Zr3Cu2In (P4/mmm)

This crystal was derived from Zr3Au2In (P4/mmm) by replacing Au by Cu.

We optimised the atoms and lattice with plane-wave r2SCAN in VASP, keeping the symmetry. For comparison we relaxed it with PBEsol (GPAW), the machine-learned potential PET-MAD-S 1.6 and BEEF-vdW (VASP).

Computing times, on virtual CPUs of a shared Intel Xeon server
Method | k-points | One run
r2SCAN (VASP) | 13×13×3 | not given
r2SCAN (GPAW) | 13×13×3 | 1.8 min on 8 CPUs
PBEsol (GPAW) | 13×13×3 | 1.7 min on 2 CPUs
BEEF-vdW (VASP) | 13×13×3 | not given
PET-MAD-S 1.6 | n/a | under 1 s on 1 CPU
One run is the wall time to compute the 6-atom cell from scratch, at fixed geometry with those k-points, plus any analysis of its bands, orbitals and charges, which differs between methods.

BEEF-vdW is a GGA with nonlocal correlation for dispersion forces, fitted with surface chemistry in mind. The density of states is a broadened average over interpolated bands, and can be 20% or more from the value at the Fermi level itself.

{"space_group": "P4/mmm (No. 123)", "abc_angstrom": [3.23, 3.23, 10.843], "angles": [90, 90, 90], "sites": [["Zr", "1a", 0, 0, 0], ["Zr", "2g", 0, 0, 0.3049], ["In", "1d", 0.5, 0.5, 0.5], ["Cu", "2h", 0.5, 0.5, 0.1424]]}

Method | Formation energy (eV/atom) | Volume per atom (Å³) | Bulk modulus (GPa) | Density of states within 0.4 eV of E_F (states/eV per atom)
r2SCAN | −0.214 | 18.85 | n/a | 0.79
PBEsol | −0.222 | 18.24 | n/a | 0.85
PET-MAD-S 1.6 | −0.193 | 18.68 | 99 | n/a
BEEF-vdW | −0.169 | 19.29 | n/a | 0.89

It has no band gap in r2SCAN, and the states at the Fermi level are mainly Zr d.

At 0 K, PET-MAD-S 1.6 finds it unstable, with imaginary vibration in a supercell of 24 atoms (down to 53i cm⁻¹).